Relaxed structures: TiO2

Biaxial strain was applied to TiO2 in the (001) plane. Positive strain is tensile. The atoms and the rest of the lattice relaxed, so that the only stress is the imposed one.

TiO2 (Pbcn), -0.5% biaxial strain in the (001) plane, relaxed in r2SCAN (our DFT code):
{"group": "Pbcn", "cell": {"a": 4.523, "b": 5.486, "c": 4.914}, "sites": [["O", "8d", 0.229, 0.1181, 0.0806], ["Ti", "4c", 0, 0.1744, 0.75]]}

TiO2 (Pbcn), -0.5% biaxial strain in the (001) plane, relaxed in LDA (CP2K):
{"group": "Pbcn", "cell": {"a": 4.475, "b": 5.414, "c": 4.865}, "sites": [["O", "8d", 0.2284, 0.117, 0.0805], ["Ti", "4c", 0, 0.1736, 0.75]]}

TiO2 (Pbcn), -1% biaxial strain in the (001) plane, relaxed in r2SCAN (our DFT code):
{"group": "Pbcn", "cell": {"a": 4.5, "b": 5.458, "c": 4.935}, "sites": [["O", "8d", 0.2291, 0.1181, 0.0803], ["Ti", "4c", 0, 0.1732, 0.75]]}

TiO2 (Pbcn), -1% biaxial strain in the (001) plane, relaxed in LDA (CP2K):
{"group": "Pbcn", "cell": {"a": 4.452, "b": 5.387, "c": 4.887}, "sites": [["O", "8d", 0.2287, 0.117, 0.08], ["Ti", "4c", 0, 0.1724, 0.75]]}

TiO2 (Pbcn), -1.5% biaxial strain in the (001) plane, relaxed in r2SCAN (our DFT code):
{"group": "Pbcn", "cell": {"a": 4.478, "b": 5.431, "c": 4.956}, "sites": [["O", "8d", 0.2293, 0.1181, 0.08], ["Ti", "4c", 0, 0.1719, 0.75]]}

TiO2 (Pbcn), -1.5% biaxial strain in the (001) plane, relaxed in LDA (CP2K):
{"group": "Pbcn", "cell": {"a": 4.43, "b": 5.359, "c": 4.909}, "sites": [["O", "8d", 0.2289, 0.1171, 0.0796], ["Ti", "4c", 0, 0.1712, 0.75]]}

TiO2 (Pbcn), -1.5% biaxial strain in the (001) plane, other dimensions held, relaxed in r2SCAN (our DFT code):
{"group": "Pbcn", "cell": {"a": 4.478, "b": 5.431, "c": 4.894}, "sites": [["O", "8d", 0.2302, 0.1161, 0.0798], ["Ti", "4c", 0, 0.1738, 0.75]]}

TiO2 (Pbcn), -1.5% biaxial strain in the (001) plane, other dimensions held, relaxed in LDA (CP2K):
{"group": "Pbcn", "cell": {"a": 4.43, "b": 5.359, "c": 4.843}, "sites": [["O", "8d", 0.2301, 0.1145, 0.0793], ["Ti", "4c", 0, 0.1736, 0.75]]}
